Relaxed structures: Sn

Films of Sn were cut with (001), (100), (110) or (101) faces. Each has the bulk's composition, and bare surfaces. The in-plane lattice was held at the bulk's, and all atoms relaxed.

The (001) surface of Sn (I4/mmm), 10.5 Å film, relaxed in PBE (GPAW):
5
Lattice="3.5479 0 0 0 3.5479 0 0 0 21.4341" pbc="T T F"
Sn 1.774 1.774 6.457
Sn 0 0 8.492
Sn 1.774 1.774 10.717
Sn 0 0 12.942
Sn 1.774 1.774 14.977

The (100) surface of Sn (I4/mmm), 10.9 Å film, relaxed in PBE (GPAW):
6
Lattice="3.5479 0 0 0 4.4052 0 0 0 22.0772" pbc="T T F"
Sn 1.774 2.203 6.791
Sn 0 0 8.282
Sn 1.774 2.203 10.143
Sn 0 0 11.935
Sn 1.774 2.203 13.795
Sn 0 0 15.286

The (110) surface of Sn (I4/mmm), 10.3 Å film, relaxed in PBE (GPAW):
4
Lattice="3.3366 0.1099 0 -0.5408 3.2943 0 0 0 20.7022" pbc="T T F"
Sn 1.398 1.702 6.707
Sn 0 0 9.033
Sn 1.398 1.702 11.67
Sn 0 0 13.996

The (101) surface of Sn (I4/mmm), 11.0 Å film, relaxed in PBE (GPAW):
4
Lattice="3.3366 -0.0589 0 -1.3979 3.0302 0 0 0 21.2545" pbc="T T F"
Sn 1.2 1.335 6.484
Sn -0.565 2.487 9.13
Sn 1.895 0.882 12.124
Sn 0.13 2.033 14.77
